Cubic Zr6Ni16Si7 from first principles

The starting structure is Materials Project mp-570166.

VASP relaxed the atoms and the lattice in PBE, with PBE PAW potentials (Si, Ni_pv, Zr_sv), a 520 eV cutoff, Gaussian smearing of 0.1 eV and 4×4×4 k-points along the computed cell's own vectors. The spins are collinear and spin–orbit coupling is left out, so no moment has an orbital part. An atom's moment is the part within a sphere round it, so the atoms' moments needn't add up to the cell's.

Computing times, on virtual CPUs of a shared Intel Xeon server
Method | k-points | Work | Runs | Total CPU time
PBE (VASP) | 4×4×4 | 1 cell of 29 atoms, relaxed | 2 | 82 min
A total includes any relaxation, mostly from another method's geometry, and further runs for band edges, spin states, other properties or references, whose cells and meshes can differ.

The PBE formation energy is against the pure elements, each relaxed by the same method, and has no fitted corrections. In a test on known compounds, such values lay typically 0.05 eV per atom from measured enthalpies, and over 0.18 in one case of ten. It doesn't show whether the crystal is stable against other compounds.

Property | Method and value
Net spin moment of the 29-atom cell | PBE gives 0.00 μB
Formation energy | PBE gives −0.775 eV/atom
Volume | PBE gives 12.95 Å³ per atom

In PBE the state given has no atom with a moment of 0.1 μB or more, and no gap or one of under 0.1 eV. Its spins started with sizes of 1.5 μB on Ni. The crystal was relaxed from a start with parallel spins. No antiparallel start was tried, and one might keep its moments. The relaxation kept the symmetry of the atoms and their starting spins. Any distortions of under 0.02 Å were then averaged out.

The crystal is cubic (Fm-3m). Its 29-atom cell in fractional coordinates:
a, b, c = 8.099, 8.099, 8.099 Å; α, β, γ = 60°, 60°, 60°
Si 0.5 0 0.5
Si 0 0 0
Si 0 0 0.5
Si 0 0.5 0
Si 0.5 0 0
Si 0.5 0.5 0
Si 0 0.5 0.5
Ni 0.6688 0.6688 0.6688
Ni 0.1182 0.1182 0.6455
Ni 0.8818 0.8818 0.8818
Ni 0.6688 0.9935 0.6688
Ni 0.6688 0.6688 0.9935
Ni 0.6455 0.1182 0.1182
Ni 0.1182 0.6455 0.1182
Ni 0.3312 0.3312 0.3312
Ni 0.3545 0.8818 0.8818
Ni 0.8818 0.8818 0.3545
Ni 0.8818 0.3545 0.8818
Ni 0.0065 0.3312 0.3312
Ni 0.1182 0.1182 0.1182
Ni 0.3312 0.3312 0.0065
Ni 0.9935 0.6688 0.6688
Ni 0.3312 0.0065 0.3312
Zr 0.2932 0.7068 0.2932
Zr 0.2932 0.2932 0.7068
Zr 0.7068 0.2932 0.2932
Zr 0.7068 0.7068 0.2932
Zr 0.2932 0.7068 0.7068
Zr 0.7068 0.2932 0.7068

Spin moments in μB, in the same order of atoms:
PBE: 0.00 0.00 0.00 0.00 0.00 0.00 0.00 0.00 0.00 0.00 0.00 0.00 0.00 0.00 0.00 0.00 0.00 0.00 0.00 0.00 0.00 0.00 0.00 0.00 0.00 0.00 0.00 0.00 0.00